NaCoFeF6 (P42nm)

The starting structure is that of LiMnVF6 (P42nm), with Mn replaced by Co, V replaced by Fe, and Li replaced by Na.

Method
VASP relaxed the atoms and the lattice in PBE+U, with PBE PAW potentials (F, Na_pv, Fe_pv, Co), a 520 eV cutoff, Gaussian smearing of 0.05 eV, U = 5.3 eV on Fe d, U = 3.32 eV on Co d and 5×5×3 k-points along the computed cell's own vectors. r2SCAN was run once at that geometry, with no U, from the same starting spins. The spins are collinear and spin–orbit coupling is left out, so no moment has an orbital part. An atom's moment is the part within a sphere round it, so the atoms' moments needn't add up to the cell's. In a test, such moments on V to Ni lay typically 0.2 to 0.4 μB from measured ordered moments. In a test, a search of spin orders like the one below ended with antiparallel spins for three in four known antiferromagnets, and with parallel ones for seven in eight ferromagnets.

Computing times, on virtual CPUs of a shared Intel Xeon server
Method | k-points | Work | Runs | Total CPU time
PBE+U (VASP) | 5×5×3 | 1 cell of 18 atoms, relaxed | 14 | 2.8 h
r2SCAN (VASP) | 5×5×3 | 1 cell of 18 atoms, fixed geometry | 1 | 68 min
A total includes any relaxation, mostly from another method's geometry, and further runs for band edges, spin states, other properties or references, whose cells and meshes can differ.

The PBE+U formation energy is against the pure elements, each relaxed by the same method but with no U on Fe or Co. It includes the fitted corrections of Wang et al. (2021) that the Materials Project uses: −0.462 eV for each F, −2.256 eV for each Fe and −1.638 eV for each Co. In a test on known compounds, such values lay typically 0.05 eV per atom from measured enthalpies, and over 0.18 in one case of ten. It doesn't show whether the crystal is stable against other compounds.

Results
Net spin moment of the 18-atom cell: PBE+U gives 4.00 μB, r2SCAN gives 4.00 μB
Formation energy: PBE+U gives −2.662 eV/atom
Volume: PBE+U gives 12.73 Å³ per atom

In PBE+U the state given has antiparallel spins that don't cancel, and a gap at the computed k-points. Its spins started with sizes of 5 μB on Fe and 4 μB on Co. The crystal was first relaxed from a start with parallel spins, and two other patterns of signs were then tried at that geometry. The lower lay 42 meV per atom of Co or Fe below the first state, so it was relaxed in its turn and is the one given. The first had parallel spins, with a net moment of 16.00 μB for this cell. An order that wasn't tried may lie lower. The same was done from low starting moments on Co, which ended 160 meV per atom higher, with up to 0.9 μB on Co. The relaxation kept the symmetry of the atoms and their starting spins. Any distortions of under 0.02 Å were then averaged out.

Structure
The crystal is tetragonal, P42nm (No. 102), with a = 4.883 Å, c = 9.609 Å. These and the sites are of the conventional cell, and the computed one has 18 atoms.

Element | Site | Position | Spin moment in PBE+U (μB) | Spin moment in r2SCAN (μB)
F | 4c | 0.2971, 0.2971, 0.0205 | 0.05 | 0.06
F | 4c | 0.3223, 0.3223, 0.3260 | 0.05 | 0.06
F | 4c | 0.2155, 0.7845, 0.1525 | 0.05 | 0.07
Na | 2a | 0, 0, 0.3314 | 0.00 | 0.00
Fe | 2a | 0, 0, 0.6651 | 4.42 | 4.27
Co | 2a | 0, 0, 0.0016 | −2.78 | −2.73